Relaxed structures: Ag3AsO4

In Ag3AsO4, one O atom in 16 (1-fold site) was replaced by H, P or S. All runs used one cell of 32 atoms, in which the atoms and the lattice relaxed.

Ag3AsO4 (R3c), relaxed in r2SCAN+rVV10:
{"group": "R3c", "cell": {"a": 8.621, "c": 10.574}, "sites": [["Ag", "18b", 0.0982, 0.4002, 0.6652], ["As", "6a", 0, 0, 0.2622], ["O", "6a", 0, 0, 0.1027], ["O", "18b", 0.0982, 0.214, 0.8181]]}

H substituting for O (1-fold site) in Ag3AsO4 (R3c), 1 in 16, relaxed in r2SCAN (doubtful):
{"group": "R3", "cell": {"a": 8.689, "c": 21.4}, "sites": [["Ag", "9b", 0.0873, 0.3879, 0.9193], ["Ag", "9b", 0.0944, 0.6918, 0.6695], ["Ag", "9b", 0.0986, 0.6877, 0.1658], ["Ag", "9b", 0.1009, 0.4057, 0.4152], ["As", "3a", 0, 0, 0.1193], ["As", "3a", 0, 0, 0.3642], ["As", "3a", 0, 0, 0.6196], ["As", "3a", 0, 0, 0.8713], ["H", "3a", 0, 0, 0.1908], ["O", "3a", 0, 0, 0.4432], ["O", "3a", 0, 0, 0.699], ["O", "3a", 0, 0, 0.9505], ["O", "9b", 0.0894, 0.8766, 0.5927], ["O", "9b", 0.0933, 0.2138, 0.8439], ["O", "9b", 0.0957, 0.2131, 0.3364], ["O", "9b", 0.1041, 0.8898, 0.0946]]}

H substituting for O (1-fold site) in Ag3AsO4 (R3c), 1 in 16, relaxed in PBEsol:
{"group": "R3", "cell": {"a": 8.649, "c": 21.049}, "sites": [["Ag", "9b", 0.0938, 0.3903, 0.9182], ["Ag", "9b", 0.0966, 0.6979, 0.67], ["Ag", "9b", 0.1032, 0.7003, 0.1676], ["Ag", "9b", 0.1048, 0.4012, 0.4157], ["As", "3a", 0, 0, 0.12], ["As", "3a", 0, 0, 0.3645], ["As", "3a", 0, 0, 0.6192], ["As", "3a", 0, 0, 0.8711], ["H", "3a", 0, 0, 0.1942], ["O", "3a", 0, 0, 0.4452], ["O", "3a", 0, 0, 0.7004], ["O", "3a", 0, 0, 0.9521], ["O", "9b", 0.0887, 0.8728, 0.5915], ["O", "9b", 0.0891, 0.216, 0.8425], ["O", "9b", 0.093, 0.2157, 0.3355], ["O", "9b", 0.1008, 0.884, 0.0935]]}

P substituting for O (1-fold site) in Ag3AsO4 (R3c), 1 in 16, relaxed in r2SCAN:
{"group": "R3", "cell": {"a": 8.671, "c": 21.864}, "sites": [["Ag", "9b", 0.0015, 0.7447, 0.5072], ["Ag", "9b", 0.0027, 0.2516, 0.248], ["Ag", "9b", 0.0944, 0.7013, 0.6825], ["Ag", "9b", 0.0965, 0.3908, 0.4232], ["As", "3a", 0, 0, 0.1301], ["As", "3a", 0, 0, 0.3734], ["As", "3a", 0, 0, 0.6201], ["As", "3a", 0, 0, 0.8912], ["O", "3a", 0, 0, 0.052], ["O", "3a", 0, 0, 0.296], ["O", "3a", 0, 0, 0.5414], ["O", "9b", 0.2127, 0.0978, 0.4007], ["O", "9b", 0.2139, 0.1097, 0.9176], ["O", "9b", 0.2143, 0.1105, 0.645], ["O", "9b", 0.2144, 0.1102, 0.1552], ["P", "3a", 0, 0, 0.7872]]}

P substituting for O (1-fold site) in Ag3AsO4 (R3c), 1 in 16, relaxed in PBEsol:
{"group": "R3", "cell": {"a": 8.615, "c": 21.628}, "sites": [["Ag", "9b", 0.0094, 0.7458, 0.5074], ["Ag", "9b", 0.0141, 0.2626, 0.2435], ["Ag", "9b", 0.0925, 0.7076, 0.6878], ["Ag", "9b", 0.1044, 0.3923, 0.4223], ["As", "3a", 0, 0, 0.1313], ["As", "3a", 0, 0, 0.3697], ["As", "3a", 0, 0, 0.618], ["As", "3a", 0, 0, 0.8959], ["O", "3a", 0, 0, 0.0519], ["O", "3a", 0, 0, 0.291], ["O", "3a", 0, 0, 0.5377], ["O", "9b", 0.2106, 0.4516, 0.0646], ["O", "9b", 0.2172, 0.1118, 0.9226], ["O", "9b", 0.2175, 0.1118, 0.6436], ["O", "9b", 0.2184, 0.1127, 0.1564], ["P", "3a", 0, 0, 0.7896]]}

P substituting for O (1-fold site) in Ag3AsO4 (R3c), 1 in 16, relaxed in r2SCAN+rVV10:
{"group": "R3", "cell": {"a": 8.629, "c": 21.641}, "sites": [["Ag", "9b", 0.0362, 0.7591, 0.9829], ["Ag", "9b", 0.0394, 0.2763, 0.2435], ["Ag", "9b", 0.0777, 0.6684, 0.1594], ["Ag", "9b", 0.0826, 0.4145, 0.4194], ["As", "3a", 0, 0, 0.1078], ["As", "3a", 0, 0, 0.3801], ["As", "3a", 0, 0, 0.627], ["As", "3a", 0, 0, 0.8707], ["O", "3a", 0, 0, 0.4595], ["O", "3a", 0, 0, 0.705], ["O", "3a", 0, 0, 0.9495], ["O", "9b", 0.0989, 0.2134, 0.5992], ["O", "9b", 0.1023, 0.8872, 0.0814], ["O", "9b", 0.1052, 0.8897, 0.8455], ["O", "9b", 0.1076, 0.8923, 0.3548], ["P", "3a", 0, 0, 0.2126]]}

S substituting for O (1-fold site) in Ag3AsO4 (R3c), 1 in 16, relaxed in r2SCAN:
{"group": "R3", "cell": {"a": 8.711, "c": 21.82}, "sites": [["Ag", "9b", 0.0164, 0.2562, 0.7452], ["Ag", "9b", 0.0224, 0.7619, 0.4907], ["Ag", "9b", 0.0359, 0.7674, 0.9863], ["Ag", "9b", 0.0376, 0.2819, 0.2422], ["As", "3a", 0, 0, 0.1119], ["As", "3a", 0, 0, 0.3782], ["As", "3a", 0, 0, 0.6263], ["As", "3a", 0, 0, 0.87], ["O", "3a", 0, 0, 0.4576], ["O", "3a", 0, 0, 0.7044], ["O", "3a", 0, 0, 0.9486], ["O", "9b", 0.0943, 0.8815, 0.8451], ["O", "9b", 0.095, 0.8817, 0.3543], ["O", "9b", 0.1011, 0.2124, 0.6002], ["O", "9b", 0.1032, 0.2138, 0.089], ["S", "3a", 0, 0, 0.2139]]}

S substituting for O (1-fold site) in Ag3AsO4 (R3c), 1 in 16, relaxed in PBEsol:
{"group": "R3", "cell": {"a": 8.595, "c": 21.989}, "sites": [["Ag", "9b", 0.0912, 0.3838, 0.4252], ["Ag", "9b", 0.1022, 0.4062, 0.926], ["Ag", "9b", 0.1043, 0.7003, 0.1779], ["Ag", "9b", 0.1119, 0.7102, 0.6796], ["As", "3a", 0, 0, 0.1302], ["As", "3a", 0, 0, 0.3735], ["As", "3a", 0, 0, 0.6224], ["As", "3a", 0, 0, 0.8851], ["O", "3a", 0, 0, 0.0509], ["O", "3a", 0, 0, 0.2947], ["O", "3a", 0, 0, 0.5423], ["O", "9b", 0.2025, 0.7531, 0.312], ["O", "9b", 0.207, 0.7574, 0.8212], ["O", "9b", 0.2121, 0.4489, 0.5753], ["O", "9b", 0.2174, 0.102, 0.3986], ["S", "3a", 0, 0, 0.7835]]}

S substituting for O (1-fold site) in Ag3AsO4 (R3c), 1 in 16, relaxed in r2SCAN+rVV10:
{"group": "R3", "cell": {"a": 8.667, "c": 21.585}, "sites": [["Ag", "9b", 0.0879, 0.3838, 0.4246], ["Ag", "9b", 0.0939, 0.4085, 0.9216], ["Ag", "9b", 0.0944, 0.689, 0.176], ["Ag", "9b", 0.0996, 0.7034, 0.6807], ["As", "3a", 0, 0, 0.1295], ["As", "3a", 0, 0, 0.3737], ["As", "3a", 0, 0, 0.6218], ["As", "3a", 0, 0, 0.8881], ["O", "3a", 0, 0, 0.0502], ["O", "3a", 0, 0, 0.2948], ["O", "3a", 0, 0, 0.5417], ["O", "9b", 0.2133, 0.1037, 0.4001], ["O", "9b", 0.2141, 0.1176, 0.1546], ["O", "9b", 0.2146, 0.1161, 0.646], ["O", "9b", 0.215, 0.106, 0.9113], ["S", "3a", 0, 0, 0.7855]]}
